Relaxed structures: Hf2TiMo3N6

One point defect at a time was put into Hf2TiMo3N6: Mo vacancy (site 3 of 3); Hf vacancy (site 1 of 2); Hf vacancy (site 2 of 2). The perfect cell has 36 atoms. Its lattice was held, and the atoms relaxed.

A neutral Mo vacancy (site 3 of 3) in Hf2TiMo3N6 (P1), 36-atom cell, relaxed in r2SCAN:
35
Lattice="2.5333 1.4626 5.6969 -5.0666 -2.9252 5.6969 0 -8.7756 0" pbc="T T T"
Ti -2.414 -7.312 2.847
Ti -0.108 -3.027 2.83
Hf 0.142 -0.092 2.785
Mo -0.059 -5.808 2.857
Mo -2.539 -1.522 2.881
N -3.364 -8.75 4.175
N -0.842 -7.344 4.213
N 1.712 -5.838 4.164
N 1.579 -2.973 4.206
N -0.829 -1.493 4.234
N -0.843 -4.38 4.342
N 1.705 0.094 4.275
N -3.284 -5.9 4.406
N -3.394 -2.903 4.359
Mo -2.522 -7.425 5.643
Mo 2.394 -7.242 5.631
Mo 2.41 -1.544 5.58
Mo -2.517 -10.131 5.711
Mo 0.11 -5.927 5.688
Hf 2.528 -4.387 5.694
Mo 0.08 -2.84 5.675
Hf 0.011 0.004 5.724
Hf -2.537 -4.39 6.01
N -1.55 -5.928 7.038
N -4.373 -4.45 6.99
N -4.262 -7.274 7.125
N 0.803 -4.408 7.136
N -1.676 -2.778 7.1
N -4.17 -10.206 7.177
N -1.7 -8.778 7.189
N 0.862 -7.288 7.192
N 0.839 -1.495 7.157
Ti -2.479 -10.159 8.542
Hf -2.54 -7.163 8.476
Hf -0.104 -2.993 8.637

A neutral Mo vacancy (site 3 of 3) in Hf2TiMo3N6 (P1), 36-atom cell, relaxed in PBEsol:
35
Lattice="2.5112 1.4498 5.6839 -5.0223 -2.8996 5.6839 0.0002 -8.6992 0" pbc="T T T"
Hf -0.003 -5.793 0.005
Ti -2.417 -7.281 2.839
Mo -0.022 -5.78 2.841
Ti -0.095 -2.967 2.81
Hf 0.111 -0.073 2.794
Mo -2.507 -1.47 2.856
N -3.322 -8.681 4.206
N -0.838 -7.262 4.223
N 1.695 -5.798 4.193
N 1.565 -2.95 4.24
N -0.832 -1.482 4.238
N -0.84 -4.347 4.301
N -3.36 -2.873 4.308
N 1.686 0.098 4.266
N -3.263 -5.837 4.369
Mo -2.502 -7.288 5.642
Mo 2.448 -7.226 5.625
Mo -2.491 -10.104 5.695
Mo 0.052 -5.838 5.675
Mo 0.022 -2.867 5.659
Hf 0.003 -0.005 5.702
Hf -2.514 -4.344 5.961
N -4.329 -4.426 7.014
N -4.138 -10.116 7.145
N -4.222 -7.221 7.108
N 0.848 -7.226 7.137
N -1.536 -5.87 7.05
N 0.818 -4.383 7.128
N -1.671 -2.753 7.106
N 0.833 -1.484 7.124
N -1.688 -8.704 7.153
Ti -2.491 -10.069 8.52
Hf -2.519 -7.121 8.48
Hf -0.094 -2.96 8.586
Mo -2.562 -4.381 11.247

A neutral Hf vacancy (site 1 of 2) in Hf2TiMo3N6 (P1), 36-atom cell, relaxed in r2SCAN:
35
Lattice="2.5333 1.4626 5.6969 -5.0666 -2.9252 5.6969 0 -8.7756 0" pbc="T T T"
Hf -0.022 -5.838 0.048
Hf -0.027 -8.762 2.812
Ti 0.05 -2.922 2.845
Mo 0.079 -5.86 2.858
Hf -2.514 -4.388 2.971
N -3.428 -5.95 4.163
N -0.745 -4.371 4.203
N -3.431 -2.843 4.202
N 1.716 0.012 4.215
N -0.871 -7.294 4.263
N 1.686 -5.883 4.348
N 1.668 -2.902 4.31
N -0.841 -1.493 4.252
N -3.349 -8.765 4.361
Mo -2.509 -7.11 5.641
Mo -4.918 -3.049 5.641
Mo -4.984 -5.756 5.677
Mo -0.159 -5.796 5.698
Mo -0.153 -2.976 5.702
Mo -2.469 -1.646 5.716
Hf 0.017 -0.024 5.737
N -4.167 -10.27 7.078
N -1.717 -8.805 7.079
N 0.821 -7.262 7.074
N -4.222 -7.249 7.103
N -1.665 -5.832 7.157
N -4.238 -4.425 7.157
N 0.794 -4.411 7.165
N -1.693 -2.889 7.234
N 0.876 -1.471 7.17
Ti -2.562 -10.184 8.526
Hf -2.529 -7.334 8.525
Ti -0.024 -5.923 8.526
Mo -2.569 -4.445 8.489
Mo -0.032 -8.71 8.57

A neutral Hf vacancy (site 1 of 2) in Hf2TiMo3N6 (P1), 36-atom cell, relaxed in PBEsol:
35
Lattice="2.5112 1.4498 5.6839 -5.0223 -2.8996 5.6839 0.0002 -8.6992 0" pbc="T T T"
Hf -0.016 -5.793 0.029
Hf -0.01 -8.7 2.81
Ti 0.02 -2.894 2.835
Mo -2.526 -10.127 2.872
Mo 0.032 -5.796 2.855
Hf -2.5 -4.347 2.959
N -3.407 -5.893 4.191
N -0.739 -4.341 4.231
N -3.396 -2.816 4.228
N 1.712 0.006 4.231
N -3.317 -8.695 4.291
N -0.859 -7.221 4.263
N 1.661 -5.833 4.288
N 1.653 -2.87 4.257
N -0.843 -1.485 4.26
Mo -2.509 -7.132 5.628
Mo -4.924 -2.962 5.634
Mo -4.959 -5.751 5.662
Mo -0.091 -5.756 5.691
Mo -0.093 -2.948 5.681
Mo -2.486 -1.549 5.705
Hf 0.013 -0.011 5.716
N -4.137 -10.156 7.092
N -1.688 -8.739 7.099
N -4.203 -7.202 7.097
N 0.811 -7.207 7.095
N -1.638 -5.787 7.121
N -4.204 -4.392 7.118
N 0.801 -4.372 7.147
N 0.865 -1.459 7.147
N -1.676 -2.863 7.18
Mo -2.525 -4.375 8.45
Ti -2.511 -10.128 8.516
Hf -2.51 -7.257 8.494
Ti -0.02 -5.83 8.508

A neutral Hf vacancy (site 2 of 2) in Hf2TiMo3N6 (P1), 36-atom cell, relaxed in r2SCAN:
35
Lattice="2.5333 1.4626 5.6969 -5.0666 -2.9252 5.6969 0 -8.7756 0" pbc="T T T"
Hf -0.006 -8.74 2.797
Mo 0.072 -5.794 2.8
Ti 0.166 -3.077 2.827
N -0.878 -7.298 4.214
N -3.414 -2.922 4.241
N -0.842 -1.477 4.198
N 1.714 0.019 4.182
N -3.365 -5.887 4.305
N 1.604 -5.933 4.317
N -0.821 -4.361 4.262
N 1.644 -2.823 4.336
N -3.253 -8.804 4.393
Mo -0.088 -5.91 5.714
Hf -2.538 -4.373 5.737
Mo -0.063 -2.856 5.652
Mo -2.437 -1.529 5.722
Mo 2.484 -1.367 5.723
Hf 0.01 -0.004 5.716
Mo -2.397 -7.259 5.765
N -4.305 -7.31 7.018
N -4.171 -10.214 7.063
N -1.67 -8.807 7.12
N 0.84 -4.432 7.088
N 0.782 -7.265 7.166
N -1.69 -5.823 7.168
N -4.223 -4.443 7.184
N -1.722 -2.904 7.212
N 0.889 -1.428 7.209
Ti -2.534 -10.026 8.545
Hf 0.026 -2.963 8.508
Mo -0.081 -8.723 8.579
Ti -0.16 -5.95 8.607
Mo -2.507 -4.5 8.586
Hf -2.534 -7.321 11.205
Mo -2.527 -1.547 11.347

A neutral Hf vacancy (site 2 of 2) in Hf2TiMo3N6 (P1), 36-atom cell, relaxed in PBEsol:
35
Lattice="2.5112 1.4498 5.6839 -5.0223 -2.8996 5.6839 0.0002 -8.6992 0" pbc="T T T"
Hf -0.001 -8.681 2.813
Mo 0.034 -5.767 2.803
Ti 0.123 -3.01 2.823
N -0.868 -7.225 4.248
N -0.806 -4.331 4.248
N -3.383 -2.881 4.241
N -0.836 -1.481 4.228
N 1.713 0.013 4.218
N -3.226 -8.726 4.332
N 1.583 -5.886 4.274
N -3.347 -5.836 4.279
N 1.639 -2.792 4.29
Mo -0.016 -2.873 5.635
Mo -0.03 -5.825 5.697
Hf -2.513 -4.345 5.719
Mo -2.465 -1.468 5.71
Mo 2.493 -1.419 5.704
Hf 0.007 0 5.711
Mo -2.462 -7.238 5.755
N -4.257 -7.27 7.035
N -4.144 -10.111 7.076
N -1.654 -8.735 7.114
N 0.782 -7.207 7.144
N -1.662 -5.768 7.132
N 0.843 -4.401 7.089
N -4.189 -4.402 7.15
N -1.716 -2.87 7.165
N 0.891 -1.426 7.158
Ti -2.5 -9.983 8.523
Hf 0.008 -2.916 8.499
Mo -0.048 -8.667 8.553
Ti -0.125 -5.859 8.564
Mo -2.496 -4.42 8.553
Hf -2.512 -7.258 11.199
Mo -2.525 -1.471 11.326
